Relaxed structures: BiIn2GaO6

One point defect at a time was put into BiIn2GaO6: In vacancy (site 1 of 2); Bi-on-In antisite (site 1 of 2). The perfect cell has 30 atoms. Its lattice was held, and the atoms relaxed.

A neutral In vacancy (site 1 of 2) in BiIn2GaO6 (R3), 30-atom cell, relaxed in PBE (Quantum ESPRESSO):
29
Lattice="2.7795 4.8142 0 2.7795 -4.8142 0 0 0 -14.8694" pbc="T T T"
Bi 2.779 -1.605 -14.442
O 3.643 0.344 -13.588
O 1.256 1.487 -13.588
O 3.439 2.983 -13.588
In 0 0 -12.745
Ga 2.779 1.605 -12.218
O 1.755 0.082 -11.238
O 4.61 1.479 -11.238
O 1.973 3.253 -11.238
In 2.779 -1.605 -10.262
Bi 0 0 -9.563
O 3.599 -3.018 -8.702
O 1.145 -1.608 -8.702
O 3.594 -0.188 -8.702
In 2.779 1.605 -7.753
Ga 2.779 -1.605 -6.603
O 2.227 0.117 -6.203
O 4.344 1.87 -6.203
O 1.767 2.827 -6.203
Bi 2.779 1.605 -4.636
O 3.848 0.072 -3.551
O 0.918 1.446 -3.551
O 3.573 3.297 -3.551
In 2.779 -1.605 -2.75
Ga 0 0 -2.374
O 2.032 -3.202 -1.307
O 4.537 -1.453 -1.307
O 1.77 -0.158 -1.307
In 2.779 1.605 -0.558

A neutral Bi-on-In antisite (site 1 of 2) in BiIn2GaO6 (R3), 30-atom cell, relaxed in PBE (Quantum ESPRESSO):
30
Lattice="2.7795 4.8142 0 2.7795 -4.8142 0 0 0 -14.8694" pbc="T T T"
Bi 2.779 -1.605 -14.327
O 3.659 0.347 -13.568
O 1.25 1.473 -13.568
O 3.43 2.995 -13.568
In 0 0 -12.685
Ga 2.779 1.605 -12.16
O 1.789 0.087 -11.276
O 4.589 1.506 -11.276
O 1.96 3.221 -11.276
In 2.779 -1.605 -10.371
Bi 0 0 -9.517
O 3.649 -2.889 -8.681
O 1.232 -1.715 -8.681
O 3.457 -0.21 -8.681
In 2.779 1.605 -7.747
Ga 2.779 -1.605 -7.281
O 2.127 0.007 -6.337
O 4.489 1.838 -6.337
O 1.723 2.969 -6.337
Bi 0 0 -5.467
Bi 2.779 1.605 -4.41
O 3.494 -3.409 -3.522
O 0.86 -1.321 -3.522
O 3.985 -0.084 -3.522
In 2.779 -1.605 -2.634
Ga 0 0 -2.146
O 1.983 -3.198 -1.248
O 4.557 -1.498 -1.248
O 1.798 -0.119 -1.248
In 2.779 1.605 -0.397
